Relaxed structures: BiSbSe3

In BiSbSe3, every Se atom was replaced by S or Te. Each began in the structure of BiSbSe3, and the atoms and the lattice relaxed within its symmetry.

BiSbSe3 (C2/m), unstable to distortion according to a learned potential, relaxed in PBE+D3(BJ) (VASP):
{"group": "C2/m", "cell": {"a": 14.58, "b": 3.997, "c": 9.185, "beta": 93.74}, "sites": [["Bi", "4i", 0.2272, 0, 0.205], ["Sb", "4i", 0.0249, 0, 0.7922], ["Se", "4i", 0.0646, 0.5, 0.3605], ["Se", "4i", 0.1375, 0.5, 0.9924], ["Se", "4i", 0.1679, 0, 0.6264]]}

BiSbS3 (C2/m), held on the lattice of BiSbSe3, relaxed in PBE+D3(BJ) (VASP):
{"group": "C2/m", "cell": {"a": 14.584, "b": 3.997, "c": 9.176, "beta": 93.72}, "sites": [["Bi", "4i", 0.2293, 0, 0.1951], ["S", "4i", 0.0496, 0.5, 0.335], ["S", "4i", 0.1466, 0.5, 0.9961], ["S", "4i", 0.1685, 0, 0.6541], ["Sb", "4i", 0.0293, 0, 0.8012]]}
